Relaxed structures: SnSi2CGe2

Films of SnSi2CGe2 with (010) faces were cut to different thicknesses. Each has the bulk's composition, and bare surfaces. Indices refer to the conventional cell of the ordered crystal (Imm2). The in-plane lattice was held at the bulk's, and all atoms relaxed.

SnSi2CGe2 (Imm2), relaxed in PBE (GPAW):
{"group": "Imm2", "cell": {"a": 3.676, "b": 3.88, "c": 16.643}, "sites": [["C", "2b", 0, 0.5, 0.57], ["Ge", "2b", 0, 0.5, 0.2556], ["Ge", "2b", 0, 0.5, 0.9288], ["Si", "2a", 0, 0, 0.014], ["Si", "2a", 0, 0, 0.3386], ["Sn", "2a", 0, 0, 0.6429]]}

The (010) surface of SnSi2CGe2 (Imm2), 3.9 Å film, relaxed in PBE (GPAW):
12
Lattice="16.6508 0 0 0 3.6754 0 0 0 14.9379" pbc="T T F"
Ge 5.179 0 5.926
Si 13.132 1.838 6.258
Sn 3.211 1.838 7.021
Ge 14.575 0 7.153
C 1.025 1.838 7.246
Si 0.342 0 7.282
C 9.35 0 7.692
Si 8.668 1.838 7.656
Ge 6.25 1.838 7.785
Sn 11.536 0 7.917
Si 4.807 0 8.68
Ge 13.504 1.838 9.012

The (010) surface of SnSi2CGe2 (Imm2), 5.8 Å film, relaxed in PBE (GPAW):
18
Lattice="16.6508 0 0 0 3.6754 0 0 0 16.8758" pbc="T T F"
Ge 4.492 0 6.016
Ge 15.88 0 6.137
C 8.991 0 6.662
Sn 2.47 1.838 6.655
Si 8.402 1.838 6.74
Si 14.646 1.838 7.189
Si 0.198 0 8.438
Si 5 0 8.438
Sn 10.345 0 8.438
C 1.233 1.838 8.438
Ge 6.61 1.838 8.438
Ge 12.546 1.838 8.438
Si 14.646 1.838 9.687
Si 8.402 1.838 10.136
C 8.991 0 10.214
Sn 2.47 1.838 10.221
Ge 15.88 0 10.739
Ge 4.492 0 10.859

The (010) surface of SnSi2CGe2 (Imm2), 7.8 Å film, relaxed in PBE (GPAW):
24
Lattice="16.6508 0 0 0 3.6754 0 0 0 18.8137" pbc="T T F"
Ge 3.892 0 5.96
Ge 16.129 0 6.55
Si 8.662 1.838 6.525
C 9.295 0 6.598
Sn 1.952 1.838 6.884
Si 14.754 1.838 7.206
Si 5.236 0 8.023
Ge 6.77 1.838 8.003
Sn 10.857 0 8.126
Ge 12.752 1.838 8.49
Si 0.167 0 9.009
C 1.112 1.838 8.983
C 9.437 0 9.831
Si 8.493 1.838 9.805
Ge 4.427 0 10.324
Sn 2.532 1.838 10.687
Ge 15.096 0 10.811
Si 13.561 1.838 10.79
Si 6.429 0 11.608
Sn 10.277 0 11.93
C 0.97 1.838 12.216
Si 0.337 0 12.289
Ge 7.804 1.838 12.264
Ge 12.217 1.838 12.853
